Relaxed structures: BaMg2LaCo

One point defect at a time was put into BaMg2LaCo: La-on-Mg antisite; Co vacancy. The perfect cell has 30 atoms. Its lattice was held, and the atoms relaxed.

BaMg2LaCo (P4/mmm), relaxed in r2SCAN:
{"group": "P4/mmm", "cell": {"a": 5.343, "c": 4.996}, "sites": [["Ba", "1a", 0, 0, 0], ["Co", "1d", 0.5, 0.5, 0.5], ["La", "1c", 0.5, 0.5, 0], ["Mg", "2e", 0, 0.5, 0.5]]}

A neutral La-on-Mg antisite in BaMg2LaCo (P4/mmm), 30-atom cell, relaxed in r2SCAN:
{"group": "C2/m", "cell": {"a": 14.63, "b": 10.686, "c": 11.331, "beta": 104.95}, "sites": [["Ba", "4e", 0.25, 0.25, 0], ["Ba", "8j", 0.0908, 0.2428, 0.3262], ["Co", "2a", 0, 0, 0], ["Co", "2b", 0, 0.5, 0], ["Co", "4i", 0.1586, 0.5, 0.655], ["Co", "4i", 0.1691, 0, 0.6621], ["La", "2d", 0, 0.5, 0.5], ["La", "4i", 0.0825, 0.5, 0.84], ["La", "4i", 0.0835, 0, 0.838], ["La", "4i", 0.2459, 0, 0.507], ["Mg", "2c", 0, 0, 0.5], ["Mg", "4g", 0, 0.2509, 0], ["Mg", "4i", 0.1664, 0.5, 0.167], ["Mg", "4i", 0.1704, 0, 0.1649], ["Mg", "8j", 0.1597, 0.2476, 0.6652]]}

A neutral La-on-Mg antisite in BaMg2LaCo (P4/mmm), 30-atom cell, relaxed in PBEsol:
{"group": "C2/m", "cell": {"a": 14.444, "b": 10.535, "c": 11.198, "beta": 105.11}, "sites": [["Ba", "4e", 0.25, 0.25, 0], ["Ba", "8j", 0.093, 0.2403, 0.326], ["Co", "2a", 0, 0, 0], ["Co", "2b", 0, 0.5, 0], ["Co", "4i", 0.1619, 0.5, 0.6572], ["Co", "4i", 0.1682, 0, 0.6638], ["La", "2d", 0, 0.5, 0.5], ["La", "4i", 0.0813, 0.5, 0.8371], ["La", "4i", 0.0836, 0, 0.8371], ["La", "4i", 0.2484, 0, 0.5075], ["Mg", "2c", 0, 0, 0.5], ["Mg", "4g", 0, 0.2509, 0], ["Mg", "4i", 0.1669, 0.5, 0.1656], ["Mg", "4i", 0.1707, 0, 0.163], ["Mg", "8j", 0.1583, 0.2479, 0.665]]}

A neutral Co vacancy in BaMg2LaCo (P4/mmm), 30-atom cell, relaxed in r2SCAN:
{"group": "C2/m", "cell": {"a": 14.63, "b": 10.686, "c": 11.331, "beta": 104.95}, "sites": [["Ba", "4f", 0.25, 0.25, 0.5], ["Ba", "8j", 0.0766, 0.2488, 0.8369], ["Co", "2c", 0, 0, 0.5], ["Co", "4i", 0.1569, 0.5, 0.1846], ["Co", "4i", 0.1617, 0, 0.164], ["La", "4i", 0.0821, 0.5, 0.3336], ["La", "4i", 0.0833, 0, 0.3334], ["La", "4i", 0.2496, 0, 0.0016], ["Mg", "2a", 0, 0, 0], ["Mg", "2b", 0, 0.5, 0], ["Mg", "4h", 0, 0.2421, 0.5], ["Mg", "4i", 0.1669, 0, 0.6677], ["Mg", "4i", 0.1735, 0.5, 0.6768], ["Mg", "8j", 0.1711, 0.2499, 0.1674]]}

A neutral Co vacancy in BaMg2LaCo (P4/mmm), 30-atom cell, relaxed in PBEsol:
{"group": "C2/m", "cell": {"a": 14.444, "b": 10.535, "c": 11.198, "beta": 105.11}, "sites": [["Ba", "4f", 0.25, 0.25, 0.5], ["Ba", "8j", 0.0751, 0.2486, 0.8364], ["Co", "2c", 0, 0, 0.5], ["Co", "4i", 0.1569, 0.5, 0.1843], ["Co", "4i", 0.1625, 0, 0.1642], ["La", "4i", 0.0809, 0.5, 0.3363], ["La", "4i", 0.0837, 0, 0.3338], ["La", "4i", 0.2495, 0.5, 0.9996], ["Mg", "2a", 0, 0, 0], ["Mg", "2b", 0, 0.5, 0], ["Mg", "4h", 0, 0.2447, 0.5], ["Mg", "4i", 0.1671, 0, 0.6678], ["Mg", "4i", 0.1713, 0.5, 0.675], ["Mg", "8j", 0.172, 0.2501, 0.1676]]}
